Relaxed structures: Ca2Ni3CuSi2

One point defect at a time was put into Ca2Ni3CuSi2: Si vacancy (next to 3 Cu and 3 Ni); Si-on-Cu antisite; N interstitial. The perfect cell has 32 atoms. Its lattice was held, and the atoms relaxed.

Ca2Ni3CuSi2 (P3m1), relaxed in r2SCAN+rVV10:
{"group": "P3m1", "cell": {"a": 3.972, "c": 9.829}, "sites": [["Ca", "1b", "1/3", "2/3", 0.0005], ["Ca", "1c", "2/3", "1/3", 0.4925], ["Cu", "1c", "2/3", "1/3", 0.7897], ["Ni", "1b", "1/3", "2/3", 0.2822], ["Ni", "1b", "1/3", "2/3", 0.7101], ["Ni", "1c", "2/3", "1/3", 0.2051], ["Si", "1a", 0, 0, 0.2439], ["Si", "1a", 0, 0, 0.7312]]}

A neutral Si vacancy (next to 3 Cu and 3 Ni) in Ca2Ni3CuSi2 (P3m1), 32-atom cell, relaxed in r2SCAN:
{"group": "P3m1", "cell": {"a": 7.963, "c": 9.896}, "sites": [["Ca", "1b", "1/3", "2/3", 0.4936], ["Ca", "1c", "2/3", "1/3", 0.9993], ["Ca", "3d", 0.1664, 0.3328, 0.0018], ["Ca", "3d", 0.3345, 0.1672, 0.4914], ["Cu", "1b", "1/3", "2/3", 0.7945], ["Cu", "3d", 0.326, 0.163, 0.7868], ["Ni", "1b", "1/3", "2/3", 0.2069], ["Ni", "1c", "2/3", "1/3", 0.2804], ["Ni", "1c", "2/3", "1/3", 0.7062], ["Ni", "3d", 0.1666, 0.3332, 0.2832], ["Ni", "3d", 0.1675, 0.3349, 0.7119], ["Ni", "3d", 0.3331, 0.1665, 0.2054], ["Si", "1a", 0, 0, 0.2457], ["Si", "3d", 0.001, 0.5005, 0.7302], ["Si", "3d", 0.5001, 0.0002, 0.2439]]}

A neutral Si vacancy (next to 3 Cu and 3 Ni) in Ca2Ni3CuSi2 (P3m1), 32-atom cell, relaxed in PBEsol:
{"group": "P3m1", "cell": {"a": 7.935, "c": 9.789}, "sites": [["Ca", "1a", 0, 0, 0.9994], ["Ca", "1c", "2/3", "1/3", 0.4937], ["Ca", "3d", 0.0004, 0.5002, 0.0015], ["Ca", "3d", 0.1663, 0.3327, 0.4917], ["Cu", "1c", "2/3", "1/3", 0.7957], ["Cu", "3d", 0.1705, 0.341, 0.7884], ["Ni", "1a", 0, 0, 0.2825], ["Ni", "1a", 0, 0, 0.7051], ["Ni", "1c", "2/3", "1/3", 0.2053], ["Ni", "3d", 0.0002, 0.5001, 0.285], ["Ni", "3d", 0.1668, 0.3335, 0.2039], ["Ni", "3d", 0.5005, 0.0011, 0.7098], ["Si", "1b", "1/3", "2/3", 0.2452], ["Si", "3d", 0.3332, 0.1666, 0.2441], ["Si", "3d", 0.3342, 0.1671, 0.73]]}

A neutral Si vacancy (next to 3 Cu and 3 Ni) in Ca2Ni3CuSi2 (P3m1), 32-atom cell, relaxed in r2SCAN+rVV10:
{"group": "P3m1", "cell": {"a": 7.944, "c": 9.829}, "sites": [["Ca", "1a", 0, 0, 0.9988], ["Ca", "1c", "2/3", "1/3", 0.4937], ["Ca", "3d", 0.0006, 0.5003, 0.0014], ["Ca", "3d", 0.1663, 0.3325, 0.4917], ["Cu", "1c", "2/3", "1/3", 0.7949], ["Cu", "3d", 0.1705, 0.3409, 0.7877], ["Ni", "1a", 0, 0, 0.2812], ["Ni", "1a", 0, 0, 0.7055], ["Ni", "1c", "2/3", "1/3", 0.2061], ["Ni", "3d", 0.0002, 0.5001, 0.284], ["Ni", "3d", 0.1668, 0.3335, 0.2046], ["Ni", "3d", 0.5004, 0.0008, 0.7111], ["Si", "1b", "1/3", "2/3", 0.2456], ["Si", "3d", 0.3332, 0.1666, 0.244], ["Si", "3d", 0.3343, 0.1672, 0.7304]]}

A neutral Si-on-Cu antisite in Ca2Ni3CuSi2 (P3m1), 32-atom cell, relaxed in r2SCAN:
{"group": "P3m1", "cell": {"a": 7.963, "c": 9.896}, "sites": [["Ca", "1a", 0, 0, 0.4905], ["Ca", "1b", "1/3", "2/3", 0.9997], ["Ca", "3d", 0.335, 0.1675, 0.0053], ["Ca", "3d", 0.5016, 0.0032, 0.4903], ["Cu", "3d", 0.5002, 0.0003, 0.7884], ["Ni", "1a", 0, 0, 0.2081], ["Ni", "1b", "1/3", "2/3", 0.2804], ["Ni", "1b", "1/3", "2/3", 0.7011], ["Ni", "3d", 0.0003, 0.5002, 0.2054], ["Ni", "3d", 0.3201, 0.1601, 0.7173], ["Ni", "3d", 0.3338, 0.1669, 0.2829], ["Si", "1a", 0, 0, 0.8054], ["Si", "1c", "2/3", "1/3", 0.2456], ["Si", "1c", "2/3", "1/3", 0.7363], ["Si", "3d", 0.1667, 0.3335, 0.2444], ["Si", "3d", 0.1698, 0.3396, 0.7172]]}

A neutral Si-on-Cu antisite in Ca2Ni3CuSi2 (P3m1), 32-atom cell, relaxed in PBEsol:
{"group": "P3m1", "cell": {"a": 7.935, "c": 9.789}, "sites": [["Ca", "1a", 0, 0, 0.4902], ["Ca", "1b", "1/3", "2/3", 0.9997], ["Ca", "3d", 0.3356, 0.1678, 0.0052], ["Ca", "3d", 0.5019, 0.0038, 0.4906], ["Cu", "3d", 0.5, 0.0001, 0.7902], ["Ni", "1a", 0, 0, 0.2054], ["Ni", "1b", "1/3", "2/3", 0.2828], ["Ni", "1b", "1/3", "2/3", 0.6992], ["Ni", "3d", 0.0003, 0.5002, 0.204], ["Ni", "3d", 0.3208, 0.1604, 0.7158], ["Ni", "3d", 0.3336, 0.1668, 0.2847], ["Si", "1a", 0, 0, 0.8065], ["Si", "1c", "2/3", "1/3", 0.2457], ["Si", "1c", "2/3", "1/3", 0.7357], ["Si", "3d", 0.1667, 0.3334, 0.2447], ["Si", "3d", 0.1699, 0.3399, 0.7166]]}

A neutral Si-on-Cu antisite in Ca2Ni3CuSi2 (P3m1), 32-atom cell, relaxed in r2SCAN+rVV10:
{"group": "P3m1", "cell": {"a": 7.944, "c": 9.829}, "sites": [["Ca", "1a", 0, 0, 0.4903], ["Ca", "1b", "1/3", "2/3", 0.9993], ["Ca", "3d", 0.3356, 0.1678, 0.005], ["Ca", "3d", 0.5017, 0.0035, 0.4906], ["Cu", "3d", 0.5001, 0.0001, 0.7896], ["Ni", "1a", 0, 0, 0.2067], ["Ni", "1b", "1/3", "2/3", 0.2815], ["Ni", "1b", "1/3", "2/3", 0.7003], ["Ni", "3d", 0.0003, 0.5002, 0.2046], ["Ni", "3d", 0.3206, 0.1603, 0.7165], ["Ni", "3d", 0.3337, 0.1668, 0.2837], ["Si", "1a", 0, 0, 0.8056], ["Si", "1c", "2/3", "1/3", 0.2457], ["Si", "1c", "2/3", "1/3", 0.7361], ["Si", "3d", 0.1667, 0.3335, 0.2444], ["Si", "3d", 0.1698, 0.3396, 0.7174]]}

A neutral N interstitial in Ca2Ni3CuSi2 (P3m1), 32-atom cell, relaxed in r2SCAN:
33
Lattice="7.9628 0 0 -3.9814 6.8959 0 0 0 9.8963" pbc="T T T"
Ca 5.954 3.444 0.047
Ca 1.981 3.467 0.064
Ca 0.007 6.887 0.064
Ni -0.052 2.276 2.023
Ni -2.041 5.722 2.023
Ni 3.932 2.276 2.076
Ni 1.932 5.719 2.061
Si 1.937 1.124 2.329
Si 5.916 1.126 2.435
Si -0.054 4.572 2.429
Si 3.928 4.569 2.435
Ni 3.92 6.867 2.706
Ni 1.933 3.42 2.793
Ni 5.918 3.423 2.789
Ni -0.058 6.868 2.793
Ca 3.605 2.087 4.946
Ca -0.059 2.277 4.854
Ca -2.044 5.715 4.854
Ca 1.956 5.733 4.882
N 1.532 0.891 5.818
Ni 0.055 0.038 6.883
Ni -1.932 3.488 7.028
Ni 4.052 0.006 7.226
Si 6.009 1.187 7.228
Ni 2.026 3.515 7.226
Si 4.027 4.62 7.228
Si 0.055 4.635 7.274
Si 2.052 1.191 7.455
Cu 4.057 2.348 7.825
Cu 2.106 5.819 7.811
Cu -0.001 2.33 7.918
Cu -1.969 5.739 7.918
Ca 7.953 0 9.875

A neutral N interstitial in Ca2Ni3CuSi2 (P3m1), 32-atom cell, relaxed in PBEsol:
33
Lattice="7.935 0 0 -3.9675 6.8719 0 0 0 9.7893" pbc="T T T"
Ca 5.935 3.432 0.05
Ca 1.974 3.456 0.057
Ca 0.008 6.863 0.057
Ni -0.052 2.269 1.987
Ni 3.919 2.269 2.04
Ni -2.033 5.701 1.987
Ni 1.927 5.7 2.02
Si 1.931 1.121 2.316
Si 5.897 1.124 2.409
Si -0.054 4.556 2.4
Si 3.916 4.554 2.409
Ni 3.908 6.843 2.701
Ni 1.927 3.41 2.777
Ni 5.898 3.411 2.786
Ni -0.056 6.845 2.777
Ca -0.053 2.277 4.803
Ca -2.027 5.696 4.803
Ca 1.953 5.714 4.827
Ca 3.601 2.085 4.899
N 1.526 0.887 5.758
Ni 0.055 0.038 6.793
Ni -1.931 3.472 6.933
Ni 4.032 0.005 7.111
Si 5.986 1.18 7.14
Ni 2.016 3.498 7.111
Si 4.01 4.603 7.14
Si 0.048 4.615 7.184
Si 2.043 1.185 7.407
Cu 2.093 5.795 7.742
Cu -0.006 2.321 7.847
Cu 4.042 2.34 7.766
Cu -1.966 5.715 7.847
Ca 7.924 0 9.773

A neutral N interstitial in Ca2Ni3CuSi2 (P3m1), 32-atom cell, relaxed in r2SCAN+rVV10:
33
Lattice="7.9443 0 0 -3.9721 6.88 0 0 0 9.8291" pbc="T T T"
Ca 5.941 3.436 0.046
Ca 1.977 3.461 0.058
Ca 0.009 6.87 0.058
Ni -0.051 2.272 2.001
Ni -2.035 5.709 2.001
Ni 1.93 5.707 2.037
Ni 3.924 2.272 2.053
Si 1.934 1.123 2.314
Si 5.904 1.124 2.42
Si -0.053 4.562 2.412
Si 3.921 4.56 2.42
Ni 3.913 6.852 2.701
Ni 1.93 3.413 2.78
Ni 5.905 3.415 2.784
Ni -0.056 6.853 2.78
Ca -0.056 2.277 4.822
Ca -2.033 5.701 4.822
Ca 1.953 5.72 4.849
Ca 3.608 2.089 4.915
N 1.536 0.893 5.786
Ni 0.053 0.036 6.833
Ni -1.933 3.476 6.969
Ni 4.039 0.004 7.157
Si 5.991 1.182 7.172
Ni 2.018 3.504 7.157
Si 0.049 4.621 7.216
Si 4.014 4.607 7.172
Si 2.044 1.186 7.429
Cu 4.045 2.341 7.786
Cu 2.095 5.802 7.767
Cu -0.006 2.324 7.874
Cu -1.968 5.722 7.874
Ca 3.959 6.878 9.809
